Computed properties of Hf4MgC2As (P-6m2)

Hf4MgC2As was built from Hf4InC2As (P-6m2) by replacing In by Mg.

VASP relaxed the cell in r2SCAN, with PBE PAW potentials (C, Mg, As, Hf_pv), a 520 eV cutoff, Gaussian smearing of 0.1 eV. A copy was also relaxed with PBEsol (VASP) and the machine-learned potential PET-OMat-S.

Computing times, on virtual CPUs of a shared Intel Xeon server
Method | k-points | One run
r2SCAN (VASP) | 12×12×3 | not given
r2SCAN (GPAW) | 12×12×3 | 3.1 min on 4 CPUs
PBEsol (VASP) | 12×12×3 | not given
rMS-RPBEl (VASP) | 12×12×3 | not given
PET-OMat-S | n/a | under 1 s on 1 CPU
One run is the wall time to compute the 8-atom cell from scratch, at fixed geometry with those k-points, plus any analysis of its bands, orbitals and charges, which differs between methods.

The formation energy's elemental references include diamond-cubic C. The density of states is a broadened average over interpolated bands, and can be 20% or more from the value at the Fermi level itself.

The crystal is hexagonal (P-6m2). Its primitive cell in extended XYZ format, in Å:
8
Lattice="3.3443 0 0 -1.6722 2.8963 0 0 0 14.0593" pbc="T T T"
C 1.672 0.965 3.868
C 1.672 0.965 10.191
As 0 1.931 7.03
Mg 0 0 0
Hf 0 0 5.108
Hf 0 0 8.951
Hf 0 1.931 2.654
Hf 0 1.931 11.406

At 0 K, PET-OMat-S finds no imaginary vibration in a supercell of 32 atoms.

Property | r2SCAN | PBEsol | PET-OMat-S
Formation energy (eV/atom) | −0.850 | −0.774 | −0.754
Volume per atom (Å³) | 17.02 | 16.69 | 17.12
Bulk modulus (GPa) | n/a | n/a | 120
Density of states at E_F (states/eV per atom) | 0.52 | 0.62 | n/a

It has no band gap in r2SCAN, and the states at the Fermi level are mainly Hf d.